Crystal record: Li3AuBr4 (I4/mmm)

This crystal was derived from Ag3AuCl4 (I4/mmm; itself made from AgCl by substitution) by replacing Ag by Li, then replacing Cl by Br.

VASP relaxed the cell in PBE, with PBE PAW potentials (Li_sv, Br, Au), a 520 eV cutoff, Gaussian smearing of 0.1 eV. A copy was also relaxed with the machine-learned potential PET-MAD-S 1.6.

Computing times, on virtual CPUs of a shared server
Method | k-points | One run
PBE (VASP) | 9×9×9 | 3.3 min on 6 CPUs
PET-MAD-S 1.6 | n/a | under 1 s on 1 CPU
One run is the wall time to compute the 8-atom cell from scratch, at fixed geometry with those k-points, plus any analysis of its bands, orbitals and charges, which differs between methods.

A machine-learned potential finds that this structure, once disturbed, distorts and gains at least 69 meV per atom. The density of states is a broadened average over interpolated bands, and can be 20% or more from the value at the Fermi level itself. The formation energy's elemental references include the Br2 molecule.

The crystal is tetragonal (I4/mmm). Its primitive cell in POSCAR format:
Li3AuBr4
1.0
-2.7352 2.7352 6.0554
2.7352 -2.7352 6.0554
2.7352 2.7352 -6.0554
Br Li Au
4 3 1
Direct
0.7262 0.7262 0
0.5 0 0.5
0.2738 0.2738 0
0 0.5 0.5
0.75 0.25 0.5
0.5 0.5 0
0.25 0.75 0.5
0 0 0

At 0 K, local-orbital PBE in the program SIESTA finds no imaginary vibration at the zone centre, though PET-MAD-S 1.6 finds it unstable, with imaginary vibration at the zone centre (down to 44i cm⁻¹).

Formation energy (eV/atom): PBE gives −1.168, PET-MAD-S 1.6 gives −1.353
Volume per atom (Å³): PBE gives 22.65, PET-MAD-S 1.6 gives 22.13
Bulk modulus (GPa): PET-MAD-S 1.6 gives 33
Density of states at E_F (states/eV per atom): PBE gives 0.09
Shear modulus (GPa): PET-MAD-S 1.6 gives 14
Debye temperature from elasticity (K): PET-MAD-S 1.6 gives 195
Highest phonon at Γ (cm⁻¹): PET-MAD-S 1.6 gives 217

It has no band gap in PBE, and the states at the Fermi level are mainly Au d, Br p and Au s.